Tetragonal Pb2GeSiO8 from first principles

This crystal was built from Sn2GeSiO8 (P-4m2; itself made from SiO2 by substitution) by replacing Sn by Pb.

VASP relaxed the cell in PBEsol, with PBE PAW potentials (O, Si, Ge_d, Pb_d), a 520 eV cutoff, Gaussian smearing of 0.1 eV. That geometry also served for the hybrid HSE06@PBE (GPAW). A copy was also relaxed with the machine-learned potential PET-OMat-S.

Computing times, on virtual CPUs of a shared server
Method | k-points | One run
PBEsol (VASP) | 5×5×4 | not given
LAK (VASP) | 5×5×4 | not given
HSE06@PBE (GPAW) | 3×3×2 | 2.8 min on 4 CPUs
PET-OMat-S | n/a | under 1 s on 1 CPU
One run is the wall time to compute the 12-atom cell from scratch, at fixed geometry with those k-points, plus any analysis of its bands, orbitals and charges, which differs between methods.

A machine-learned potential finds that this structure, once disturbed, distorts and gains at least 173 meV per atom. Spin-orbit coupling is left out of the properties listed below, though the crystal holds Pb.

The crystal is tetragonal (P-4m2). Its primitive cell in extended XYZ format, in Å:
12
Lattice="5.9835 0 0 0 5.9835 0 0 0 8.53" pbc="T T T"
O 4.572 0 3.273
O 1.411 0 3.273
O 0 1.411 5.257
O 0 4.572 5.257
O 1.665 2.992 7.599
O 4.318 2.992 7.599
O 2.992 4.318 0.931
O 2.992 1.665 0.931
Si 2.992 2.992 0
Ge 0 0 4.265
Pb 0 2.992 6.483
Pb 2.992 0 2.047

Si has 4 O at 1.62 Å; Ge has 4 O at 1.72 Å; Pb has 4 O at 2.00 Å.

At 0 K, PET-OMat-S finds it unstable, with imaginary vibration at the zone centre (down to 172i cm⁻¹).

Band gap (eV): PBEsol gives 0.54, HSE06@PBE gives 2.41
Formation energy (eV/atom): PBEsol gives −1.236
Volume per atom (Å³): PBEsol gives 25.45, PET-OMat-S gives 26.21
Harmonic-mean electron mass (m_e): PBEsol gives 0.216

In PBEsol the gap is nearly direct; the valence edge is mainly O p; the conduction edge is mainly Pb s and O s.